Relaxed structures from a DFT study of Ru on Al's site in Al2O3 (R-3c)

They can include metastable forms and reference structures, such as a clean host or a free molecule. Learned potentials proposed many of the starting structures, and made any amorphous part.

A periodic cell (Al31O48Ru, charge -1), relaxed in r2SCAN:
80
Lattice="-4.7595 -8.2436 0 -9.5189 0 0 -4.7595 -2.7479 -8.6638" pbc="T T T"
Al -14.278 -8.243 -8.414
Al -9.521 -8.231 -8.42
Al -11.886 -4.126 -8.42
Al -7.148 -4.13 -8.42
O -13.392 -9.602 -7.575
O -8.494 -9.473 -7.636
O -11.167 -8.351 -7.575
O -15.897 -8.329 -7.575
O -13.544 -6.797 -7.575
O -8.782 -6.741 -7.577
O -10.966 -5.51 -7.576
O -6.22 -5.496 -7.575
O -13.475 -4.394 -7.635
O -8.806 -4.233 -7.577
O -11.168 -2.638 -7.576
O -6.586 -2.618 -7.637
Al -11.905 -6.876 -6.732
Al -7.13 -6.872 -6.731
Al -9.52 -2.739 -6.732
Ru -4.759 -2.749 -6.658
Al -16.674 -9.62 -6.267
Al -11.887 -9.631 -6.266
Al -14.272 -5.479 -6.266
Al -9.518 -5.495 -6.256
O -15.001 -9.727 -5.406
O -12.632 -8.129 -5.406
O -7.87 -8.128 -5.402
O -15.199 -6.875 -5.406
O -10.441 -6.856 -5.402
O -12.621 -5.609 -5.402
O -7.878 -5.616 -5.401
O -10.235 -4.016 -5.402
O -8.064 -2.752 -5.402
O -10.334 -9.638 -5.29
O -5.523 -4.131 -5.289
O -12.696 -2.718 -5.29
Al -14.277 -8.244 -4.571
Al -9.515 -8.214 -4.544
Al -11.874 -4.139 -4.545
Al -7.166 -4.133 -4.544
Al -11.904 -6.874 -4.087
Al -7.131 -6.873 -4.087
Al -9.52 -2.739 -4.087
Al -4.759 -2.749 -4.101
O -10.987 -8.22 -3.21
O -6.215 -8.246 -3.241
O -13.55 -6.98 -3.241
O -8.79 -6.972 -3.246
O -11.162 -5.386 -3.247
O -6.425 -5.403 -3.21
O -8.602 -4.126 -3.246
O -3.83 -4.118 -3.229
O -11.143 -2.861 -3.209
O -6.41 -2.867 -3.228
O -8.788 -1.259 -3.241
O -4.036 -1.258 -3.229
Al -9.518 -5.495 -2.397
Al -4.753 -5.494 -2.4
Al -7.139 -1.38 -2.399
Al -2.384 -1.37 -2.4
Al -14.278 -8.243 -1.902
Al -9.53 -8.247 -1.919
Al -11.895 -4.11 -1.92
Al -7.129 -4.129 -1.918
O -12.624 -8.358 -1.073
O -7.888 -8.353 -1.11
O -10.248 -6.755 -1.083
O -5.488 -6.755 -1.074
O -12.808 -5.479 -1.11
O -8.064 -5.497 -1.083
O -10.244 -4.236 -1.082
O -5.483 -4.232 -1.073
O -7.86 -2.655 -1.109
O -3.112 -2.635 -1.074
O -10.443 -1.375 -1.074
O -5.681 -1.377 -1.073
Al -7.157 -6.877 -0.243
Al -11.897 -6.849 -0.243
Al -9.502 -2.759 -0.242
Al -4.759 -2.747 -0.228

A periodic cell (Al31O48Ru, charge +1, atomic moments summing to 1.9 μB), relaxed in r2SCAN:
80
Lattice="-4.7595 -8.2436 0 -9.5189 0 0 -4.7595 -2.7479 -8.6638" pbc="T T T"
Al -7.161 -4.162 -8.452
Al -11.859 -4.12 -8.455
Al -14.272 -8.246 -8.431
Al -9.536 -8.208 -8.448
O -13.358 -9.621 -7.586
O -8.556 -9.523 -7.608
O -11.17 -8.369 -7.577
O -15.913 -8.34 -7.588
O -13.542 -6.768 -7.587
O -8.789 -6.747 -7.589
O -10.973 -5.496 -7.589
O -6.202 -5.493 -7.579
O -13.506 -4.301 -7.614
O -8.793 -4.237 -7.589
O -6.479 -2.651 -7.619
O -11.174 -2.631 -7.579
Al -11.887 -6.867 -6.744
Al -7.146 -6.864 -6.744
Al -9.515 -2.759 -6.744
Ru -4.755 -2.766 -6.701
Al -16.595 -9.578 -6.27
Al -11.948 -9.59 -6.26
Al -14.272 -5.563 -6.256
Al -9.519 -5.495 -6.262
O -14.986 -9.729 -5.413
O -10.283 -9.706 -5.369
O -12.634 -8.121 -5.412
O -7.87 -8.139 -5.421
O -15.206 -6.889 -5.412
O -10.441 -6.866 -5.418
O -12.624 -5.601 -5.421
O -7.87 -5.614 -5.417
O -5.49 -4.084 -5.354
O -10.247 -4.009 -5.419
O -8.051 -2.75 -5.421
O -12.777 -2.707 -5.374
Al -14.275 -8.245 -4.558
Al -9.505 -8.206 -4.557
Al -11.876 -4.147 -4.555
Al -7.176 -4.133 -4.553
Al -11.899 -6.876 -4.091
Al -7.13 -6.871 -4.09
Al -9.52 -2.743 -4.091
Al -4.764 -2.754 -3.985
O -10.971 -8.245 -3.252
O -8.782 -6.98 -3.252
O -11.168 -5.39 -3.253
O -8.603 -4.12 -3.252
O -11.169 -2.862 -3.252
O -6.214 -8.246 -3.248
O -13.547 -6.982 -3.248
O -6.412 -5.385 -3.247
O -3.832 -4.129 -3.243
O -6.42 -2.862 -3.24
O -8.79 -1.262 -3.247
O -4.025 -1.259 -3.248
Al -9.517 -5.499 -2.414
Al -4.759 -5.507 -2.411
Al -7.146 -1.369 -2.411
Al -2.37 -1.372 -2.412
Al -14.276 -8.244 -1.919
Al -9.515 -8.243 -1.924
Al -11.896 -4.127 -1.923
Al -7.141 -4.123 -1.923
O -12.623 -8.35 -1.078
O -7.867 -8.361 -1.092
O -10.238 -6.76 -1.089
O -5.488 -6.76 -1.078
O -12.819 -5.494 -1.092
O -8.062 -5.493 -1.091
O -10.249 -4.246 -1.092
O -5.49 -4.231 -1.089
O -7.865 -2.639 -1.093
O -3.111 -2.643 -1.092
O -10.437 -1.381 -1.078
O -5.675 -1.375 -1.091
Al -11.878 -6.858 -0.265
Al -7.151 -6.862 -0.273
Al -9.518 -2.776 -0.275
Al -4.759 -2.749 -0.243

A periodic cell (Al31O48Ru, charge +3, atomic moments summing to 1.9 μB), relaxed in r2SCAN:
80
Lattice="-4.7595 -8.2436 0 -9.5189 0 0 -4.7595 -2.7479 -8.6638" pbc="T T T"
Al -9.563 -8.187 -8.468
Al -7.166 -4.209 -8.474
Al -11.824 -4.109 -8.473
Al -14.276 -8.245 -8.436
O -13.334 -9.632 -7.588
O -8.641 -9.613 -7.613
O -15.939 -8.361 -7.592
O -11.181 -8.379 -7.569
O -8.8 -6.762 -7.591
O -13.546 -6.744 -7.591
O -10.971 -5.483 -7.592
O -6.188 -5.5 -7.572
O -13.505 -4.192 -7.591
O -8.777 -4.243 -7.593
O -6.368 -2.702 -7.614
O -11.174 -2.614 -7.574
Al -7.165 -6.871 -6.744
Al -11.882 -6.842 -6.745
Al -9.499 -2.776 -6.748
Ru -4.756 -2.75 -6.676
Al -9.517 -5.498 -6.259
Al -16.538 -9.566 -6.25
Al -11.989 -9.525 -6.233
Al -14.294 -5.617 -6.241
O -8.012 -2.75 -5.456
O -14.953 -9.733 -5.405
O -10.292 -9.721 -5.384
O -7.881 -8.163 -5.44
O -12.65 -8.086 -5.401
O -15.223 -6.91 -5.404
O -10.448 -6.864 -5.42
O -12.64 -5.576 -5.442
O -7.865 -5.619 -5.419
O -5.475 -4.058 -5.391
O -10.235 -4.001 -5.42
O -12.776 -2.715 -5.418
Al -9.502 -8.189 -4.552
Al -14.277 -8.241 -4.533
Al -11.86 -4.164 -4.548
Al -7.193 -4.14 -4.544
Al -11.9 -6.878 -4.08
Al -7.128 -6.871 -4.081
Al -9.528 -2.743 -4.078
Al -4.777 -2.747 -3.911
O -10.966 -8.251 -3.259
O -8.776 -6.984 -3.25
O -11.176 -5.394 -3.251
O -6.41 -5.377 -3.256
O -8.604 -4.112 -3.253
O -3.837 -4.131 -3.258
O -11.178 -2.863 -3.257
O -4.016 -1.259 -3.254
O -6.214 -8.25 -3.237
O -13.551 -6.98 -3.239
O -6.431 -2.859 -3.243
O -8.787 -1.264 -3.245
Al -9.518 -5.498 -2.425
Al -4.765 -5.507 -2.419
Al -7.147 -1.361 -2.417
Al -2.366 -1.377 -2.419
Al -14.273 -8.243 -1.914
Al -9.507 -8.238 -1.92
Al -11.9 -4.139 -1.92
Al -7.15 -4.11 -1.918
O -7.849 -8.368 -1.073
O -12.62 -8.344 -1.071
O -10.223 -6.761 -1.09
O -5.506 -6.769 -1.061
O -12.836 -5.505 -1.078
O -8.073 -5.473 -1.092
O -10.26 -4.258 -1.094
O -5.496 -4.229 -1.097
O -3.113 -2.653 -1.102
O -7.87 -2.62 -1.071
O -10.421 -1.388 -1.06
O -5.665 -1.373 -1.099
Al -11.854 -6.857 -0.3
Al -7.177 -6.831 -0.3
Al -9.526 -2.808 -0.296
Al -4.76 -2.752 -0.246

A periodic cell (Al31O48Ru, charge -3), relaxed in r2SCAN:
80
Lattice="-4.7595 -8.2436 0 -9.5189 0 0 -4.7595 -2.7479 -8.6638" pbc="T T T"
Al -9.502 -8.268 -8.492
Al -14.283 -8.215 -8.398
Al -11.9 -4.118 -8.445
Al -7.152 -4.124 -8.431
O -13.489 -4.357 -7.654
O -6.666 -2.592 -7.669
O -13.428 -9.577 -7.567
O -8.483 -9.48 -7.611
O -15.894 -8.339 -7.579
O -11.178 -8.315 -7.609
O -13.545 -6.764 -7.563
O -8.784 -6.738 -7.591
O -10.963 -5.492 -7.6
O -6.242 -5.517 -7.609
O -8.815 -4.218 -7.583
O -11.174 -2.65 -7.588
Al -11.907 -6.841 -6.75
Al -7.111 -6.884 -6.743
Al -9.543 -2.718 -6.732
Ru -4.96 -2.871 -6.546
Al -16.72 -9.631 -6.275
Al -11.916 -9.573 -6.316
Al -9.488 -5.481 -6.264
Al -14.273 -5.353 -6.14
O -15.033 -9.737 -5.42
O -12.65 -8.099 -5.421
O -7.887 -8.109 -5.406
O -15.223 -6.932 -5.446
O -10.423 -6.837 -5.419
O -12.547 -5.587 -5.41
O -7.813 -5.55 -5.427
O -10.216 -4.015 -5.408
O -8.096 -2.7 -5.431
O -10.388 -9.551 -5.341
O -12.725 -2.752 -5.313
Al -6.812 -3.961 -5.029
Al -14.306 -8.255 -4.588
Al -9.526 -8.214 -4.564
O -5.268 -4.734 -4.48
Al -11.826 -4.11 -4.509
Al -11.903 -6.861 -4.102
Al -7.152 -6.839 -4.072
Al -9.452 -2.774 -4.071
Al -4.715 -2.812 -4.091
O -6.212 -8.267 -3.259
O -13.557 -6.964 -3.26
O -8.838 -6.984 -3.267
O -6.413 -2.868 -3.286
O -4.037 -1.264 -3.258
O -8.774 -1.243 -3.262
O -11.003 -8.221 -3.225
O -11.146 -5.395 -3.243
O -8.659 -4.122 -3.179
O -11.082 -2.835 -3.214
O -3.66 -4.004 -3.113
O -6.604 -5.655 -2.889
Al -4.83 -5.384 -2.688
Al -9.522 -5.496 -2.385
Al -7.139 -1.395 -2.423
Al -2.372 -1.373 -2.416
Al -7.188 -4.166 -2.009
Al -14.278 -8.208 -1.902
Al -9.543 -8.239 -1.946
Al -11.879 -4.108 -1.864
O -12.615 -8.357 -1.091
O -7.9 -8.334 -1.149
O -10.268 -6.766 -1.089
O -12.794 -5.481 -1.098
O -5.485 -4.218 -1.137
O -7.857 -2.651 -1.119
O -3.105 -2.601 -1.057
O -10.439 -1.366 -1.073
O -5.675 -1.379 -1.1
O -5.461 -6.818 -0.988
O -8.139 -5.481 -1.017
O -10.266 -4.227 -1.045
Al -7.155 -6.852 -0.294
Al -4.772 -2.764 -0.25
Al -11.912 -6.842 -0.237
Al -9.502 -2.758 -0.206

A periodic cell (Al31O48Ru, charge -2, atomic moments summing to 1 μB), relaxed in r2SCAN:
80
Lattice="-4.7595 -8.2436 0 -9.5189 0 0 -4.7595 -2.7479 -8.6638" pbc="T T T"
Al -14.26 -8.235 -8.41
Al -9.512 -8.225 -8.418
Al -11.887 -4.113 -8.423
Al -7.146 -4.131 -8.42
O -8.41 -9.356 -7.667
O -13.458 -4.425 -7.669
O -6.632 -2.615 -7.665
O -13.397 -9.598 -7.574
O -15.847 -8.305 -7.576
O -11.167 -8.343 -7.582
O -13.537 -6.796 -7.582
O -8.776 -6.719 -7.579
O -10.964 -5.505 -7.579
O -6.222 -5.491 -7.57
O -8.81 -4.227 -7.579
O -11.16 -2.633 -7.584
Al -11.916 -6.872 -6.734
Al -7.115 -6.882 -6.73
Ru -4.776 -2.773 -6.685
Al -9.522 -2.73 -6.733
Al -16.713 -9.639 -6.283
Al -11.862 -9.648 -6.276
Al -9.517 -5.498 -6.258
Al -14.286 -5.403 -6.245
O -15.006 -9.73 -5.41
O -12.635 -8.134 -5.412
O -7.87 -8.128 -5.4
O -15.205 -6.882 -5.406
O -10.441 -6.859 -5.406
O -12.613 -5.609 -5.406
O -7.889 -5.621 -5.391
O -10.232 -4.02 -5.403
O -8.065 -2.757 -5.401
O -10.356 -9.629 -5.27
O -12.671 -2.729 -5.277
O -5.538 -4.272 -5.086
Al -14.283 -8.241 -4.585
Al -9.517 -8.227 -4.55
Al -11.874 -4.14 -4.544
Al -7.189 -4.143 -4.521
Al -4.776 -2.784 -4.161
Al -11.906 -6.877 -4.096
Al -7.13 -6.878 -4.084
Al -9.524 -2.733 -4.093
O -8.798 -6.977 -3.25
O -11.154 -5.389 -3.258
O -6.214 -8.252 -3.24
O -10.995 -8.215 -3.204
O -13.555 -6.979 -3.249
O -8.615 -4.127 -3.246
O -3.811 -4.109 -3.213
O -11.131 -2.857 -3.202
O -6.42 -2.868 -3.214
O -8.789 -1.256 -3.244
O -4.045 -1.269 -3.239
O -6.467 -5.45 -3.13
Al -9.522 -5.499 -2.395
Al -4.752 -5.487 -2.409
Al -7.142 -1.384 -2.402
Al -2.393 -1.37 -2.407
Al -14.277 -8.242 -1.897
Al -9.535 -8.249 -1.934
Al -11.893 -4.097 -1.93
Al -7.125 -4.135 -1.912
O -12.618 -8.35 -1.078
O -7.895 -8.348 -1.133
O -10.244 -6.753 -1.091
O -5.476 -6.757 -1.063
O -12.797 -5.465 -1.147
O -8.073 -5.494 -1.071
O -10.243 -4.231 -1.09
O -5.479 -4.227 -1.066
O -7.857 -2.66 -1.122
O -3.111 -2.627 -1.071
O -10.445 -1.376 -1.074
O -5.68 -1.375 -1.075
Al -11.887 -6.818 -0.251
Al -7.158 -6.881 -0.249
Al -9.494 -2.764 -0.239
Al -4.758 -2.741 -0.226

A periodic cell (Al31O48Ru, atomic moments summing to 1 μB), relaxed in r2SCAN:
80
Lattice="-4.7595 -8.2436 0 -9.5189 0 0 -4.7595 -2.7479 -8.6638" pbc="T T T"
Al -14.272 -8.244 -8.419
Al -9.521 -8.216 -8.43
Al -11.864 -4.126 -8.431
Al -7.151 -4.145 -8.43
O -13.374 -9.608 -7.576
O -8.516 -9.496 -7.623
O -11.162 -8.359 -7.572
O -15.901 -8.334 -7.577
O -13.537 -6.785 -7.577
O -8.779 -6.743 -7.58
O -10.961 -5.506 -7.58
O -6.206 -5.493 -7.573
O -13.474 -4.359 -7.622
O -8.797 -4.234 -7.579
O -11.167 -2.633 -7.574
O -6.542 -2.633 -7.62
Al -11.89 -6.87 -6.735
Al -7.132 -6.866 -6.734
Ru -4.751 -2.75 -6.71
Al -9.516 -2.748 -6.734
Al -16.633 -9.597 -6.262
Al -11.918 -9.608 -6.259
Al -14.265 -5.519 -6.261
Al -9.513 -5.495 -6.255
O -14.994 -9.727 -5.406
O -12.628 -8.126 -5.406
O -7.863 -8.13 -5.408
O -15.196 -6.877 -5.406
O -10.435 -6.863 -5.407
O -12.618 -5.607 -5.407
O -7.866 -5.61 -5.407
O -10.238 -4.012 -5.408
O -8.056 -2.749 -5.408
O -10.298 -9.679 -5.335
O -5.496 -4.083 -5.335
O -12.746 -2.722 -5.339
Al -14.272 -8.243 -4.562
Al -9.504 -8.215 -4.551
Al -11.874 -4.141 -4.551
Al -7.161 -4.128 -4.55
Al -11.896 -6.874 -4.086
Al -7.127 -6.869 -4.086
Al -9.516 -2.742 -4.086
Al -4.755 -2.747 -4.029
O -10.973 -8.235 -3.229
O -6.21 -8.242 -3.241
O -13.543 -6.98 -3.241
O -8.782 -6.975 -3.247
O -11.161 -5.386 -3.247
O -6.41 -5.39 -3.23
O -8.596 -4.122 -3.247
O -3.827 -4.122 -3.233
O -11.155 -2.859 -3.23
O -6.407 -2.862 -3.232
O -8.785 -1.26 -3.242
O -4.025 -1.257 -3.233
Al -9.513 -5.495 -2.403
Al -4.75 -5.5 -2.401
Al -7.139 -1.374 -2.401
Al -2.37 -1.368 -2.402
Al -14.272 -8.243 -1.912
Al -9.518 -8.241 -1.918
Al -11.889 -4.116 -1.919
Al -7.13 -4.126 -1.919
O -12.62 -8.356 -1.073
O -7.873 -8.356 -1.097
O -10.24 -6.756 -1.083
O -5.483 -6.758 -1.071
O -12.809 -5.484 -1.099
O -8.058 -5.494 -1.083
O -10.24 -4.237 -1.084
O -5.481 -4.231 -1.078
O -7.855 -2.647 -1.099
O -3.105 -2.637 -1.079
O -10.435 -1.374 -1.072
O -5.672 -1.375 -1.079
Al -11.886 -6.853 -0.25
Al -7.151 -6.869 -0.251
Al -9.502 -2.763 -0.251
Al -4.753 -2.747 -0.233

A periodic cell (Al31O48Ru, charge +2, atomic moments summing to 2.8 μB), relaxed in r2SCAN:
80
Lattice="-4.7595 -8.2436 0 -9.5189 0 0 -4.7595 -2.7479 -8.6638" pbc="T T T"
Al -9.553 -8.196 -8.466
Al -7.159 -4.177 -8.465
Al -11.838 -4.116 -8.464
Al -14.276 -8.246 -8.434
O -13.351 -9.625 -7.59
O -8.604 -9.58 -7.592
O -15.933 -8.354 -7.591
O -11.174 -8.375 -7.575
O -13.544 -6.753 -7.592
O -8.795 -6.76 -7.59
O -10.971 -5.491 -7.59
O -6.195 -5.493 -7.574
O -13.508 -4.246 -7.59
O -8.782 -4.24 -7.59
O -6.435 -2.662 -7.594
O -11.179 -2.62 -7.576
Al -11.883 -6.857 -6.745
Al -7.155 -6.867 -6.744
Al -9.51 -2.768 -6.744
Ru -4.755 -2.751 -6.702
Al -16.562 -9.572 -6.252
Al -11.982 -9.562 -6.25
Al -14.281 -5.599 -6.251
Al -9.517 -5.497 -6.26
O -14.97 -9.731 -5.408
O -10.292 -9.721 -5.388
O -7.877 -8.151 -5.43
O -12.643 -8.105 -5.409
O -15.214 -6.901 -5.409
O -10.444 -6.869 -5.42
O -12.633 -5.593 -5.428
O -7.865 -5.616 -5.42
O -5.473 -4.058 -5.387
O -10.242 -4.008 -5.421
O -8.038 -2.751 -5.43
O -12.784 -2.712 -5.391
Al -9.502 -8.198 -4.551
Al -11.864 -4.158 -4.551
Al -7.186 -4.134 -4.55
Al -14.276 -8.245 -4.543
Al -11.9 -6.879 -4.086
Al -7.129 -6.871 -4.086
Al -9.522 -2.743 -4.086
Al -4.759 -2.749 -3.942
O -10.967 -8.251 -3.258
O -8.778 -6.981 -3.251
O -11.172 -5.394 -3.251
O -6.408 -5.376 -3.259
O -8.602 -4.116 -3.251
O -11.175 -2.864 -3.258
O -6.214 -8.246 -3.244
O -13.548 -6.982 -3.243
O -3.832 -4.135 -3.249
O -6.42 -2.859 -3.247
O -8.788 -1.262 -3.244
O -4.019 -1.255 -3.249
Al -9.517 -5.498 -2.42
Al -4.763 -5.51 -2.416
Al -7.146 -1.365 -2.415
Al -2.364 -1.375 -2.415
Al -14.277 -8.245 -1.917
Al -9.507 -8.242 -1.921
Al -11.899 -4.133 -1.921
Al -7.145 -4.114 -1.922
O -7.856 -8.362 -1.08
O -12.622 -8.348 -1.071
O -10.228 -6.761 -1.093
O -5.496 -6.761 -1.071
O -12.827 -5.503 -1.079
O -8.067 -5.481 -1.093
O -10.255 -4.251 -1.092
O -5.492 -4.227 -1.096
O -7.868 -2.627 -1.079
O -3.11 -2.648 -1.094
O -10.432 -1.383 -1.072
O -5.67 -1.373 -1.095
Al -11.859 -6.861 -0.288
Al -7.164 -6.844 -0.288
Al -9.527 -2.787 -0.288
Al -4.757 -2.749 -0.245

A periodic cell (Al31O48Ru, charge -5), relaxed in r2SCAN:
80
Lattice="-4.7595 -8.2436 0 -9.5189 0 0 -4.7595 -2.7479 -8.6638" pbc="T T T"
Al -7.173 -4.145 -8.488
Al -14.263 -8.17 -8.438
Al -9.526 -8.219 -8.43
Al -11.968 -4.088 -8.314
O -6.488 -5.673 -7.817
O -8.475 -9.416 -7.651
O -10.92 -5.591 -7.656
O -6.624 -2.607 -7.669
O -13.392 -9.553 -7.616
O -15.857 -8.312 -7.6
O -11.171 -8.348 -7.583
O -13.526 -6.737 -7.565
O -8.812 -6.749 -7.611
O -8.828 -4.216 -7.633
O -11.092 -2.545 -7.648
Ru -4.712 -3.414 -7.389
Al -7.152 -6.896 -6.774
Al -9.505 -2.695 -6.769
Al -11.898 -6.896 -6.683
O -12.596 -4.263 -6.671
Al -11.822 -9.663 -6.266
Al -16.735 -9.625 -6.292
Al -9.521 -5.502 -6.327
Al -14.194 -5.451 -6.192
O -14.998 -9.731 -5.452
O -7.908 -8.074 -5.484
O -15.212 -6.847 -5.454
O -10.237 -4.028 -5.459
O -8.057 -2.789 -5.47
O -12.623 -8.218 -5.42
O -10.412 -6.868 -5.438
O -7.889 -5.58 -5.441
O -10.317 -9.664 -5.324
O -12.635 -5.848 -5.24
O -5.5 -4.087 -5.226
O -12.724 -2.48 -5.138
Al -12.01 -4.111 -4.889
Al -9.53 -8.235 -4.59
Al -7.145 -4.122 -4.564
Al -14.284 -8.265 -4.436
Al -7.152 -6.858 -4.154
Al -4.775 -2.706 -4.225
Al -9.547 -2.755 -4.131
Al -11.923 -6.898 -4.005
O -6.337 -8.258 -3.421
O -13.577 -6.979 -3.282
O -8.8 -6.938 -3.286
O -8.598 -4.127 -3.279
O -3.844 -4.136 -3.311
O -11.14 -2.891 -3.269
O -8.758 -1.344 -3.328
O -10.965 -8.222 -3.244
O -11.14 -5.415 -3.239
O -6.453 -5.414 -3.216
O -6.428 -2.85 -3.228
O -4.097 -1.205 -3.237
Al -4.747 -5.548 -2.457
Al -2.396 -1.349 -2.549
Al -9.526 -5.476 -2.417
Al -7.191 -1.35 -2.416
Al -11.906 -4.096 -2.056
Al -9.549 -8.244 -1.944
Al -7.138 -4.087 -1.94
O -12.465 -8.199 -1.256
O -10.603 -1.44 -1.288
O -12.809 -5.448 -1.152
O -3.213 -2.628 -1.208
O -7.921 -8.311 -1.144
O -10.211 -6.718 -1.109
O -5.515 -6.739 -1.061
O -8.05 -5.459 -1.09
O -5.497 -4.254 -1.119
O -10.224 -4.212 -1.117
O -7.888 -2.619 -1.092
O -5.704 -1.369 -1.091
Al -14.201 -8.356 -0.942
Al -4.789 -2.749 -0.293
Al -7.202 -6.864 -0.241
Al -11.851 -6.781 -0.244
Al -9.625 -2.665 -0.15

A periodic cell (Al31O48Ru, charge -4, atomic moments summing to 1 μB), relaxed in r2SCAN:
80
Lattice="-4.7595 -8.2436 0 -9.5189 0 0 -4.7595 -2.7479 -8.6638" pbc="T T T"
Al -7.24 -4.135 -8.534
Al -14.271 -8.157 -8.433
Al -9.509 -8.23 -8.427
Al -11.906 -4.107 -8.335
O -8.465 -9.471 -7.658
O -6.369 -5.52 -7.685
O -6.674 -2.608 -7.685
O -13.403 -9.537 -7.609
O -11.164 -8.353 -7.584
O -15.873 -8.282 -7.606
O -13.537 -6.691 -7.569
O -8.771 -6.749 -7.617
O -10.905 -5.604 -7.642
O -8.842 -4.222 -7.629
O -11.094 -2.547 -7.638
Ru -4.762 -3.335 -7.4
Al -7.126 -6.857 -6.756
Al -9.506 -2.694 -6.762
Al -11.891 -6.901 -6.685
O -12.65 -4.274 -6.738
Al -11.839 -9.655 -6.261
Al -16.719 -9.609 -6.276
Al -9.516 -5.506 -6.315
Al -14.174 -5.46 -6.188
O -7.904 -8.071 -5.481
O -10.246 -4.029 -5.464
O -8.064 -2.788 -5.463
O -14.996 -9.728 -5.444
O -12.626 -8.204 -5.419
O -10.41 -6.874 -5.438
O -15.201 -6.848 -5.444
O -7.887 -5.586 -5.435
O -10.32 -9.675 -5.333
O -5.508 -4.114 -5.26
O -12.615 -5.829 -5.247
O -12.723 -2.497 -5.16
Al -12.007 -4.109 -4.893
Al -9.53 -8.244 -4.595
Al -7.148 -4.127 -4.565
Al -14.283 -8.262 -4.436
Al -4.773 -2.718 -4.237
Al -7.154 -6.863 -4.141
Al -9.549 -2.757 -4.124
Al -11.916 -6.894 -4.01
O -6.329 -8.256 -3.405
O -13.564 -6.987 -3.264
O -8.801 -6.948 -3.281
O -8.604 -4.128 -3.271
O -3.853 -4.14 -3.308
O -11.146 -2.897 -3.269
O -8.764 -1.341 -3.311
O -10.973 -8.227 -3.239
O -11.141 -5.416 -3.231
O -6.453 -5.414 -3.219
O -6.428 -2.859 -3.238
O -4.096 -1.218 -3.24
Al -2.396 -1.36 -2.57
Al -4.752 -5.55 -2.455
Al -9.526 -5.484 -2.419
Al -7.184 -1.357 -2.425
Al -11.912 -4.108 -2.06
Al -9.553 -8.247 -1.953
Al -7.134 -4.095 -1.946
O -10.62 -1.452 -1.278
O -12.463 -8.249 -1.194
O -3.195 -2.649 -1.169
O -7.931 -8.316 -1.145
O -10.213 -6.72 -1.107
O -5.527 -6.737 -1.062
O -12.813 -5.464 -1.145
O -8.062 -5.448 -1.086
O -5.496 -4.258 -1.114
O -10.244 -4.207 -1.102
O -7.883 -2.619 -1.081
O -5.696 -1.383 -1.088
Al -14.226 -8.349 -1.038
Al -4.789 -2.77 -0.288
Al -7.218 -6.85 -0.246
Al -11.839 -6.786 -0.244
Al -9.601 -2.67 -0.229
